Relaxed structures: TiAl2

Films of TiAl2 with (10-10) faces were cut to different thicknesses. Each has the bulk's composition, and bare surfaces. The in-plane lattice was held at the bulk's, and all atoms relaxed.

The (10-10) surface of TiAl2 (P63/mmc), 4.4 Å film, relaxed in r2SCAN:
12
Lattice="5.1154 0 0 0 8.3712 0 0 0 16.029" pbc="T T F"
Al 2.558 2.093 6.366
Ti 0 0.66 6.865
Ti 0 3.526 6.865
Al 1.228 6.278 7.09
Al 3.888 6.278 7.09
Al 2.558 0 8.015
Al 2.558 4.186 8.015
Al 1.228 2.093 8.939
Al 3.888 2.093 8.939
Ti 0 4.845 9.164
Ti 0 7.712 9.164
Al 2.558 6.278 9.663

The (10-10) surface of TiAl2 (P63/mmc), 4.4 Å film, relaxed in PBEsol:
12
Lattice="5.0995 0 0 0 8.3569 0 0 0 16.029" pbc="T T F"
Al 2.55 2.089 6.354
Ti 0 0.68 6.898
Ti 0 3.499 6.898
Al 1.228 6.268 7.074
Al 3.872 6.268 7.074
Al 2.55 0 8.015
Al 2.55 4.178 8.015
Al 1.228 2.089 8.955
Al 3.872 2.089 8.955
Ti 0 4.858 9.131
Ti 0 7.677 9.131
Al 2.55 6.268 9.675

The (10-10) surface of TiAl2 (P63/mmc), 4.4 Å film, relaxed in r2SCAN+rVV10:
12
Lattice="5.1076 0 0 0 8.3572 0 0 0 16.029" pbc="T T F"
Al 2.554 2.089 6.364
Ti 0 0.658 6.864
Ti 0 3.521 6.864
Al 1.226 6.268 7.087
Al 3.882 6.268 7.087
Al 2.554 0 8.015
Al 2.554 4.179 8.015
Al 1.226 2.089 8.942
Al 3.882 2.089 8.942
Ti 0 4.836 9.165
Ti 0 7.7 9.165
Al 2.554 6.268 9.665

The (10-10) surface of TiAl2 (P63/mmc), 8.8 Å film, relaxed in r2SCAN:
24
Lattice="5.1154 0 0 0 8.3712 0 0 0 20.4445" pbc="T T F"
Al 2.558 2.093 6.268
Ti 0 0.666 6.802
Ti 0 3.52 6.802
Al 1.206 6.278 7.13
Al 3.909 6.278 7.13
Al 2.558 0.013 7.963
Al 2.558 4.173 7.963
Al 1.253 2.093 8.821
Al 3.862 2.093 8.821
Ti 0 4.726 9.42
Al 2.558 6.278 9.447
Ti 0 7.831 9.42
Ti 2.558 0.541 11.024
Al 0 2.093 10.997
Ti 2.558 3.645 11.024
Al 1.304 6.278 11.623
Al 3.811 6.278 11.623
Al 0 4.198 12.482
Al 0 8.359 12.482
Al 1.352 2.093 13.315
Al 3.764 2.093 13.315
Ti 2.558 4.851 13.642
Ti 2.558 7.706 13.642
Al 0 6.278 14.177

The (10-10) surface of TiAl2 (P63/mmc), 8.8 Å film, relaxed in PBEsol:
24
Lattice="5.0995 0 0 0 8.3569 0 0 0 20.4445" pbc="T T F"
Al 2.55 2.089 6.26
Ti 0 0.676 6.83
Ti 0 3.503 6.83
Al 1.204 6.268 7.119
Al 3.896 6.268 7.119
Al 2.55 0.014 7.962
Al 2.55 4.164 7.962
Al 1.25 2.089 8.831
Al 3.849 2.089 8.831
Ti 0 4.726 9.418
Al 2.55 6.268 9.44
Ti 0 7.809 9.418
Ti 2.55 0.548 11.026
Al 0 2.089 11.005
Ti 2.55 3.631 11.026
Al 1.3 6.268 11.614
Al 3.8 6.268 11.614
Al 0 4.193 12.483
Al 0 8.343 12.483
Al 1.346 2.089 13.325
Al 3.753 2.089 13.325
Ti 2.55 4.854 13.614
Ti 2.55 7.681 13.614
Al 0 6.268 14.185

The (10-10) surface of TiAl2 (P63/mmc), 8.8 Å film, relaxed in r2SCAN+rVV10:
24
Lattice="5.1076 0 0 0 8.3572 0 0 0 20.4445" pbc="T T F"
Al 2.554 2.089 6.268
Ti 0 0.664 6.805
Ti 0 3.515 6.805
Al 1.205 6.268 7.13
Al 3.903 6.268 7.13
Al 2.554 0.013 7.967
Al 2.554 4.166 7.967
Al 1.251 2.089 8.823
Al 3.856 2.089 8.823
Ti 0 4.718 9.424
Al 2.554 6.268 9.448
Ti 0 7.818 9.424
Ti 2.554 0.54 11.021
Al 0 2.089 10.997
Ti 2.554 3.639 11.021
Al 1.302 6.268 11.621
Al 3.805 6.268 11.621
Al 0 4.192 12.477
Al 0 8.344 12.477
Al 1.349 2.089 13.314
Al 3.759 2.089 13.314
Ti 2.554 4.842 13.64
Ti 2.554 7.694 13.64
Al 0 6.268 14.177

The (10-10) surface of TiAl2 (P63/mmc), 13.2 Å film, relaxed in r2SCAN:
36
Lattice="5.1154 0 0 0 8.3712 0 0 0 24.8599" pbc="T T F"
Al 2.558 2.093 6.249
Ti 0 0.668 6.788
Ti 0 3.518 6.788
Al 1.205 6.278 7.126
Al 3.91 6.278 7.126
Al 2.558 0.007 7.961
Al 2.558 4.179 7.961
Al 1.257 2.093 8.787
Al 3.858 2.093 8.787
Ti 0 4.709 9.435
Ti 0 7.848 9.435
Al 2.558 6.278 9.454
Al 0 2.093 10.934
Ti 2.558 0.554 10.982
Ti 2.558 3.632 10.982
Al 1.316 6.278 11.631
Al 3.799 6.278 11.631
Al 0 0 12.43
Al 0 4.186 12.43
Al 1.316 2.093 13.229
Al 3.799 2.093 13.229
Ti 2.558 4.739 13.877
Al 0 6.278 13.926
Ti 2.558 7.818 13.877
Ti 0 0.524 15.425
Al 2.558 2.093 15.406
Ti 0 3.662 15.425
Al 1.257 6.278 16.073
Al 3.858 6.278 16.073
Al 2.558 4.192 16.899
Al 2.558 8.365 16.899
Al 1.205 2.093 17.734
Al 3.91 2.093 17.734
Ti 0 4.853 18.072
Ti 0 7.704 18.072
Al 2.558 6.278 18.611

The (10-10) surface of TiAl2 (P63/mmc), 13.2 Å film, relaxed in PBEsol:
36
Lattice="5.0995 0 0 0 8.3569 0 0 0 24.8599" pbc="T T F"
Al 2.55 2.089 6.251
Ti 0 0.671 6.82
Ti 0 3.508 6.82
Al 1.202 6.268 7.124
Al 3.897 6.268 7.124
Al 2.55 0.007 7.969
Al 2.55 4.172 7.969
Al 1.254 2.089 8.799
Al 3.845 2.089 8.799
Ti 0 4.705 9.444
Ti 0 7.831 9.444
Al 2.55 6.268 9.456
Al 0 2.089 10.94
Ti 2.55 0.554 10.991
Ti 2.55 3.624 10.991
Al 1.313 6.268 11.63
Al 3.787 6.268 11.63
Al 0 0 12.43
Al 0 4.178 12.43
Al 1.313 2.089 13.23
Al 3.787 2.089 13.23
Ti 2.55 4.733 13.869
Al 0 6.268 13.92
Ti 2.55 7.803 13.869
Ti 0 0.526 15.416
Al 2.55 2.089 15.404
Ti 0 3.652 15.416
Al 1.254 6.268 16.061
Al 3.845 6.268 16.061
Al 2.55 4.185 16.891
Al 2.55 8.35 16.891
Al 1.202 2.089 17.735
Al 3.897 2.089 17.735
Ti 0 4.849 18.04
Ti 0 7.686 18.04
Al 2.55 6.268 18.609

The (10-10) surface of TiAl2 (P63/mmc), 13.2 Å film, relaxed in r2SCAN+rVV10:
36
Lattice="5.1076 0 0 0 8.3572 0 0 0 24.8599" pbc="T T F"
Al 2.554 2.089 6.252
Ti 0 0.665 6.792
Ti 0 3.513 6.792
Al 1.204 6.268 7.128
Al 3.904 6.268 7.128
Al 2.554 0.007 7.968
Al 2.554 4.172 7.968
Al 1.255 2.089 8.792
Al 3.852 2.089 8.792
Ti 0 4.702 9.441
Ti 0 7.834 9.441
Al 2.554 6.268 9.458
Al 0 2.089 10.936
Ti 2.554 0.552 10.984
Ti 2.554 3.627 10.984
Al 1.314 6.268 11.632
Al 3.793 6.268 11.632
Al 0 0 12.43
Al 0 4.179 12.43
Al 1.314 2.089 13.228
Al 3.793 2.089 13.228
Ti 2.554 4.731 13.876
Al 0 6.268 13.924
Ti 2.554 7.805 13.876
Ti 0 0.523 15.419
Al 2.554 2.089 15.402
Ti 0 3.655 15.419
Al 1.255 6.268 16.068
Al 3.852 6.268 16.068
Al 2.554 4.186 16.892
Al 2.554 8.35 16.892
Al 1.204 2.089 17.731
Al 3.904 2.089 17.731
Ti 0 4.844 18.067
Ti 0 7.692 18.067
Al 2.554 6.268 18.608
